Relaxed structures: LiRuO3

In LiRuO3, every Li atom was replaced by Na or K. Each began in the structure of LiRuO3, and the atoms and the lattice relaxed within its symmetry.

LiRuO3 (P21/m), relaxed in optPBE-vdW (VASP):
{"group": "P2_1/m", "cell": {"a": 5.436, "b": 3.05, "c": 7.139, "beta": 96.11}, "sites": [["Li", "2e", 0.1177, 0.75, 0.374], ["O", "2e", 0.1005, 0.75, 0.6603], ["O", "2e", 0.3181, 0.25, 0.977], ["O", "2e", 0.4444, 0.75, 0.3002], ["Ru", "2e", 0.3957, 0.75, 0.8079]]}

NaRuO3 (P21/m), spin-polarized, relaxed in optPBE-vdW (VASP):
{"group": "P2_1/m", "cell": {"a": 6.302, "b": 3.042, "c": 6.595, "beta": 104.99}, "sites": [["Na", "2e", 0.3125, 0.25, 0.2519], ["O", "2e", 0.0439, 0.75, 0.3579], ["O", "2e", 0.2436, 0.75, 0.9682], ["O", "2e", 0.3612, 0.25, 0.6411], ["Ru", "2e", 0.1791, 0.75, 0.6918]]}

KRuO3 (P21/m), spin-polarized, relaxed in optPBE-vdW (VASP):
{"group": "P2_1/m", "cell": {"a": 6.715, "b": 3.11, "c": 7.288, "beta": 105.87}, "sites": [["K", "2e", 0.3049, 0.25, 0.2326], ["O", "2e", 0.0366, 0.75, 0.3733], ["O", "2e", 0.2241, 0.75, 0.9218], ["O", "2e", 0.3418, 0.25, 0.6336], ["Ru", "2e", 0.1709, 0.75, 0.6708]]}
